Relaxed structures: ScVAu4

One point defect at a time was put into ScVAu4: Sc vacancy; Au-on-Sc antisite; V vacancy. The perfect cell has 24 atoms. Its lattice was held, and the atoms relaxed.

A neutral Sc vacancy in ScVAu4 (P4/mmm), 24-atom cell, spin-polarized, relaxed in r2SCAN:
{"group": "I4/mmm", "cell": {"a": 6.961, "c": 17.306}, "sites": [["Au", "4e", 0, 0, 0.1727], ["Au", "4e", 0, 0, 0.332], ["Au", "8g", 0, 0.5, 0.1704], ["Au", "16m", 0.2419, 0.2419, 0.0819], ["Sc", "2b", 0, 0, 0.5], ["Sc", "4c", 0, 0.5, 0], ["V", "8f", 0.25, 0.25, 0.25]]}

A neutral Sc vacancy in ScVAu4 (P4/mmm), 24-atom cell, spin-polarized, relaxed in PBEsol:
{"group": "I4/mmm", "cell": {"a": 6.874, "c": 17.089}, "sites": [["Au", "4e", 0, 0, 0.1733], ["Au", "4e", 0, 0, 0.3321], ["Au", "8g", 0, 0.5, 0.1705], ["Au", "16m", 0.2425, 0.2425, 0.0827], ["Sc", "2b", 0, 0, 0.5], ["Sc", "4c", 0, 0.5, 0], ["V", "8f", 0.25, 0.25, 0.25]]}

A neutral Au-on-Sc antisite in ScVAu4 (P4/mmm), 24-atom cell, spin-polarized, relaxed in r2SCAN:
{"group": "I4/mmm", "cell": {"a": 6.961, "c": 17.306}, "sites": [["Au", "2a", 0, 0, 0], ["Au", "4e", 0, 0, 0.172], ["Au", "4e", 0, 0, 0.3305], ["Au", "8g", 0, 0.5, 0.1707], ["Au", "16m", 0.2475, 0.2475, 0.4156], ["Sc", "2b", 0, 0, 0.5], ["Sc", "4c", 0, 0.5, 0], ["V", "8f", 0.25, 0.25, 0.25]]}

A neutral Au-on-Sc antisite in ScVAu4 (P4/mmm), 24-atom cell, spin-polarized, relaxed in PBEsol:
{"group": "I4/mmm", "cell": {"a": 6.874, "c": 17.089}, "sites": [["Au", "2a", 0, 0, 0], ["Au", "4e", 0, 0, 0.1729], ["Au", "4e", 0, 0, 0.3307], ["Au", "8g", 0, 0.5, 0.1708], ["Au", "16m", 0.2485, 0.2485, 0.4147], ["Sc", "2b", 0, 0, 0.5], ["Sc", "4c", 0, 0.5, 0], ["V", "8f", 0.25, 0.25, 0.25]]}

A neutral V vacancy in ScVAu4 (P4/mmm), 24-atom cell, spin-polarized, relaxed in r2SCAN:
{"group": "I4/mmm", "cell": {"a": 6.961, "c": 17.306}, "sites": [["Au", "4e", 0, 0, 0.1629], ["Au", "4e", 0, 0, 0.3303], ["Au", "8g", 0, 0.5, 0.1652], ["Au", "16m", 0.2406, 0.2406, 0.4215], ["Sc", "8f", 0.25, 0.25, 0.25], ["V", "2a", 0, 0, 0], ["V", "4c", 0, 0.5, 0]]}

A neutral V vacancy in ScVAu4 (P4/mmm), 24-atom cell, spin-polarized, relaxed in PBEsol:
{"group": "I4/mmm", "cell": {"a": 6.874, "c": 17.089}, "sites": [["Au", "4e", 0, 0, 0.1643], ["Au", "4e", 0, 0, 0.3328], ["Au", "8g", 0, 0.5, 0.1641], ["Au", "16m", 0.2453, 0.2453, 0.4216], ["Sc", "8f", 0.25, 0.25, 0.25], ["V", "2a", 0, 0, 0], ["V", "4c", 0, 0.5, 0]]}
